Fe6CoPd (Amm2)

Fe6CoPd was built from Fe6CoNi (Amm2; itself made from Fe by substitution) by replacing Ni by Pd.

How was it computed?
PBEsol: plane-wave DFT (VASP), gave the structure
PET-OMat-S: machine-learned potential, relaxed for itself
SCAN: meta-GGA DFT (VASP), at the PBEsol geometry

Computing times, on virtual CPUs of a shared server
Method | k-points | One run
PBEsol (VASP) | 9×8×8 | 2.7 min on 6 CPUs
SCAN (VASP) | 9×8×8 | 10 min on 12 CPUs
PET-OMat-S | n/a | under 1 s on 1 CPU
One run is the wall time to compute the 8-atom cell from scratch, at fixed geometry with those k-points, plus any analysis of its bands, orbitals and charges, which differs between methods.

The density of states is a broadened average over interpolated bands, and can be 20% or more from the value at the Fermi level itself. The spins were started parallel, and another order may lie lower.

Where are the atoms?
data_Fe6CoPd
_symmetry_space_group_name_H-M 'Amm2'
_symmetry_Int_Tables_number 38
_cell_length_a 4.017
_cell_length_b 5.771
_cell_length_c 8.085
_cell_angle_alpha 90
_cell_angle_beta 90
_cell_angle_gamma 90
loop_
_atom_site_label
_atom_site_fract_x
_atom_site_fract_y
_atom_site_fract_z
Fe1 0 0 0
Fe2 0 0.2497 0.2504
Fe3 0.5 0.2674 0.4995
Fe4 0.5 0 0.7475
Co1 0.5 0 0.2529
Pd1 0 0 0.4997

What does the calculation predict?
Property | PBEsol | PET-OMat-S | SCAN
Formation energy (eV/atom) | 0.055 | 0.027 | n/a
Spin moment per atom (μB) | 2.24 | n/a | 2.37
Volume per atom (Å³) | 11.71 | 12.25 | n/a
Bulk modulus (GPa) | n/a | 171 | n/a
Density of states at E_F (states/eV per atom) | 0.76 | n/a | 0.39

It has no band gap in PBEsol, and the states at the Fermi level are mainly Fe d.

What is known of its stability?
At 0 K, PET-OMat-S finds no imaginary vibration in a supercell of 64 atoms. In PBEsol it is unstable against its elements.